Relaxed structures: Sn2GeSiO8

In Sn2GeSiO8, every Ge atom was replaced by C or Hf. Each began in the structure of Sn2GeSiO8, and the atoms and the lattice relaxed within its symmetry.

Sn2HfSiO8 (Cmm2), relaxed in PBEsol (GPAW):
{"group": "Cmm2", "cell": {"a": 6.561, "b": 6.581, "c": 6.175}, "sites": [["Hf", "2b", 0, 0.5, 0.2625], ["O", "4d", 0.1929, 0.5, 0.9971], ["O", "4d", 0.221, 0.5, 0.4972], ["O", "4e", 0, 0.1838, 0.2801], ["O", "4e", 0, 0.1849, 0.7243], ["Si", "2a", 0, 0, 0.5012], ["Sn", "2a", 0, 0, 0.0008], ["Sn", "2b", 0, 0.5, 0.7382]]}
